Computed properties of LiCuGa2Se3S (Cm)

LiCuGa2Se3S was built from LiCuGa2Se4 (I-42m) by replacing 25% of the Se by S in an ordered pattern.

Structure relaxed by HSE06 in our DFT code. Relaxed separately: r2SCAN (our DFT code) and the machine-learned potential PET-OMat-S.

Computing times, on virtual CPUs of a shared Intel Xeon server
Method | k-points | One run
HSE06 (our DFT code) | 3×3×3 | 2.6 min on 1 CPU
r2SCAN (our DFT code) | 7×7×7 | 2.4 min on 4 CPUs
r2SCAN+D3(BJ)-ATM (our DFT code) | 7×7×7 | 1.9 min on 2 CPUs
TM (VASP) | 7×7×7 | not given
DD-r2SCANH (our DFT code) | 4×4×4 | 2.6 min on 2 CPUs
PET-OMat-S | n/a | under 1 s on 1 CPU
One run is the wall time to compute the 8-atom cell from scratch, at fixed geometry with those k-points, plus any analysis of its bands, orbitals and charges, which differs between methods. One run of DD-r2SCANH (our DFT code) leaves out the run for its permittivity. Semilocal runs correct the energies, forces and stresses of HSE06 (our DFT code) for a coarse k-mesh, and a single run's time leaves them out.

The formation energy's elemental references include the S8 molecule. The HSE06 k-mesh is coarse, which can put its gap about 0.05 eV off.

The crystal is monoclinic, Cm (No. 8), with a = 7.781 Å, b = 7.691 Å, c = 6.948 Å, β = 123.5°. Its sites are Li 2a (0.021, 0, 0.009); Cu 2a (0.491, 0, 0.010); Ga 4b (0.497, 0.245, 0.494); S 2a (0.386, 0, 0.262); Se 4b (0.370, 0.247, 0.744), 2a (0.869, 0, 0.244). Li has 1 S at 2.38 and 3 Se at 2.48 to 2.49 Å; Ga has 1 S at 2.32 and 3 Se at 2.42 to 2.44 Å; Cu has 1 S at 2.31 and 3 Se at 2.45 Å.

At 0 K, HSE06 finds no imaginary vibration at the zone centre. Its HSE06 energy of mixing from LiCuGa2Se4 and LiCuGa2S4 in the I-42m structure is +3 meV/atom.

Band gap (eV): HSE06 gives 1.73, r2SCAN gives 1.01
Formation energy (eV/atom): HSE06 gives −0.847, r2SCAN gives −0.833, PET-OMat-S gives −0.705
Volume per atom (Å³): HSE06 gives 21.66, r2SCAN gives 21.43, PET-OMat-S gives 22.10
Bulk modulus (GPa): PET-OMat-S gives 51
Harmonic-mean electron mass (m_e): r2SCAN gives 0.172
Shear modulus (GPa): PET-OMat-S gives 26

In HSE06 the gap is direct.